LiAgMnF4 (P4122)

The starting structure is that of Li2VF4 (P4122), with V replaced by Mn, and the Li on one of its sites replaced by Ag.

VASP relaxed the atoms and the lattice in PBE+U, with PBE PAW potentials (Li_sv, F, Mn_pv, Ag), a 520 eV cutoff, Gaussian smearing of 0.05 eV, U = 3.9 eV on Mn d and 4×4×3 k-points along the computed cell's own vectors. r2SCAN was run once at that geometry, with no U, from the same starting spins. The spins are collinear and spin–orbit coupling is left out, so no moment has an orbital part. An atom's moment is the part within a sphere round it, so the atoms' moments needn't add up to the cell's. In a test, such moments on V to Ni lay typically 0.2 to 0.4 μB from measured ordered moments. In a test, a search of spin orders like the one below ended with antiparallel spins for three in four known antiferromagnets, and with parallel ones for seven in eight ferromagnets.

Computing times, on virtual CPUs of a shared Intel Xeon server
Method | k-points | Work | Runs | Total CPU time
PBE+U (VASP) | 4×4×3 | 1 cell of 28 atoms, relaxed | 4 | 3 h
r2SCAN (VASP) | 4×4×3 | 1 cell of 28 atoms, fixed geometry | 1 | 80 min
A total includes any relaxation, mostly from another method's geometry, and further runs for band edges, spin states, other properties or references, whose cells and meshes can differ.

The PBE+U formation energy is against the pure elements, each relaxed by the same method but with no U on Mn. It includes the fitted corrections of Wang et al. (2021) that the Materials Project uses: −0.462 eV for each F and −1.668 eV for each Mn. In a test on known compounds, such values lay typically 0.05 eV per atom from measured enthalpies, and over 0.18 in one case of ten. It doesn't show whether the crystal is stable against other compounds.

The crystal is tetragonal (P4122). Its 28-atom cell in fractional coordinates:
a, b, c = 6.539, 6.539, 8.971 Å; α, β, γ = 90°, 90°, 90°
Li 0.2269 0.2269 0.375
Li 0.2269 0.7731 0.125
Li 0.7731 0.2269 0.625
Li 0.7731 0.7731 0.875
F 0.0206 0.2251 0.76
F 0.0206 0.7749 0.74
F 0.2251 0.0206 0.99
F 0.2251 0.9794 0.51
F 0.2117 0.5119 0.0295
F 0.2117 0.4881 0.4705
F 0.5119 0.2117 0.7205
F 0.5119 0.7883 0.7795
F 0.4881 0.2117 0.2795
F 0.4881 0.7883 0.2205
F 0.7883 0.4881 0.5295
F 0.7883 0.5119 0.9705
F 0.7749 0.9794 0.49
F 0.7749 0.0206 0.01
F 0.9794 0.2251 0.24
F 0.9794 0.7749 0.26
Mn 0 0.2689 0
Mn 0 0.7311 0.5
Mn 0.2689 0 0.75
Mn 0.7311 0 0.25
Ag 0.2951 0.5 0.75
Ag 0.5 0.2951 0
Ag 0.5 0.7049 0.5
Ag 0.7049 0.5 0.25

Spin moments in μB, in the same order of atoms:
PBE+U: 0.00 0.00 0.00 0.00 0.04 0.04 0.04 0.04 0.02 0.02 0.02 0.02 0.02 0.02 0.02 0.02 0.04 0.04 0.04 0.04 4.67 4.67 4.67 4.67 0.00 0.00 0.00 0.00
r2SCAN: 0.00 0.00 0.00 0.00 0.05 0.05 0.05 0.05 0.03 0.03 0.03 0.03 0.03 0.03 0.03 0.03 0.05 0.05 0.05 0.05 4.61 4.61 4.61 4.61 0.00 0.00 0.00 0.00

Net spin moment of the 28-atom cell: PBE+U gives 20.00 μB, r2SCAN gives 19.97 μB
Formation energy: PBE+U gives −2.486 eV/atom
Volume: PBE+U gives 13.70 Å³ per atom

In PBE+U the state given has parallel spins, and a gap at the computed k-points. Its spins started with sizes of 5 μB on Mn. The crystal was first relaxed from a start with parallel spins, and two other patterns of signs were then tried at that geometry. The first state is the one given. The nearest other had antiparallel spins that cancel, and lay within 1 meV per atom of Mn of it, above or below. So small a difference leaves the true order open. The relaxation kept the symmetry of the atoms and their starting spins. Any distortions of under 0.02 Å were then averaged out.